Sr2MnTl2O6 (I4/mmm)

The starting structure is that of Tl2Ba2CuO6 (I4/mmm), with Cu replaced by Mn, and Ba replaced by Sr.

Method
VASP relaxed the atoms and the lattice in PBE+U, with PBE PAW potentials (O, Mn_pv, Sr_sv, Tl_d), a 520 eV cutoff, Gaussian smearing of 0.05 eV, U = 3.9 eV on Mn d and 6×6×1 k-points along the computed cell's own vectors. r2SCAN was run once at that geometry, with no U, from the same starting spins. The spins are collinear and spin–orbit coupling is left out, so no moment has an orbital part. An atom's moment is the part within a sphere round it, so the atoms' moments needn't add up to the cell's. In a test, such moments on V to Ni lay typically 0.2 to 0.4 μB from measured ordered moments. In a test, a search of spin orders like the one below ended with antiparallel spins for three in four known antiferromagnets, and with parallel ones for seven in eight ferromagnets.

Computing times, on virtual CPUs of a shared server
Method | k-points | Work | Runs | Total CPU time
PBE+U (VASP) | 6×6×1 | 1 cell of 22 atoms, relaxed | 9 | 5.7 h
r2SCAN (VASP) | 6×6×1 | 1 cell of 22 atoms, fixed geometry | 1 | 44 min
A total includes any relaxation, mostly from another method's geometry, and further runs for band edges, spin states, other properties or references, whose cells and meshes can differ.

A machine-learned potential finds that the relaxed structure, once disturbed, distorts and gains about 21 meV per atom or more. In a metal, r2SCAN tends to overstate moments. The PBE+U formation energy is against the pure elements, each relaxed by the same method but with no U on Mn. It includes the fitted corrections of Wang et al. (2021) that the Materials Project uses: −0.687 eV for each O and −1.668 eV for each Mn. In a test on known compounds, such values lay typically 0.05 eV per atom from measured enthalpies, and over 0.18 in one case of ten. It doesn't show whether the crystal is stable against other compounds.

Structure
The crystal is tetragonal (I4/mmm). Its 22-atom cell in extended XYZ format, in Å:
22
Lattice="0 -3.8432 0 -3.8432 0 0 0 0 -22.3834" pbc="T T T"
O 0 0 -4.525
O -1.922 -1.922 -6.666
O -1.922 -1.922 -2.252
O 0 0 -8.939
O 0 -1.922 0
O -1.922 0 0
O -1.922 -1.922 -15.717
O 0 0 -17.858
O 0 0 -13.444
O -1.922 -1.922 -20.131
O -1.922 0 -11.192
O 0 -1.922 -11.192
Mn -1.922 -1.922 0
Mn 0 0 -11.192
Sr 0 0 -1.849
Sr -1.922 -1.922 -9.343
Sr -1.922 -1.922 -13.04
Sr 0 0 -20.535
Tl 0 0 -6.754
Tl -1.922 -1.922 -4.437
Tl -1.922 -1.922 -17.946
Tl 0 0 -15.629

Spin moments in μB, in the same order of atoms:
PBE+U: 0.05 −0.05 −0.05 0.05 −0.02 −0.02 −0.05 0.05 0.05 −0.05 0.02 0.02 3.83 −3.83 0.00 0.00 0.00 0.00 0.01 −0.01 −0.01 0.01
r2SCAN: 0.08 −0.08 −0.06 0.06 0.03 0.03 −0.08 0.08 0.06 −0.06 −0.03 −0.03 3.60 −3.60 0.00 0.00 0.00 0.00 0.01 −0.01 −0.01 0.01

Results
Net spin moment of the 22-atom cell: PBE+U gives 0.00 μB, r2SCAN gives 0.00 μB
Formation energy: PBE+U gives −2.029 eV/atom
Volume: PBE+U gives 15.03 Å³ per atom

In PBE+U the state given has antiparallel spins that cancel, and no gap or one of under 0.1 eV. Its spins started with sizes of 5 μB on Mn. The cell was doubled to hold this order. The crystal was first relaxed from a start with parallel spins, and two other patterns of signs were then tried at that geometry. The lower lay 8 meV per atom of Mn below the first state, so it was relaxed in its turn and is the one given. The first had parallel spins, with a net moment of 7.34 μB for this cell. So small a difference leaves the true order open. The relaxation kept the symmetry of the atoms and their starting spins. Any distortions of under 0.02 Å were then averaged out.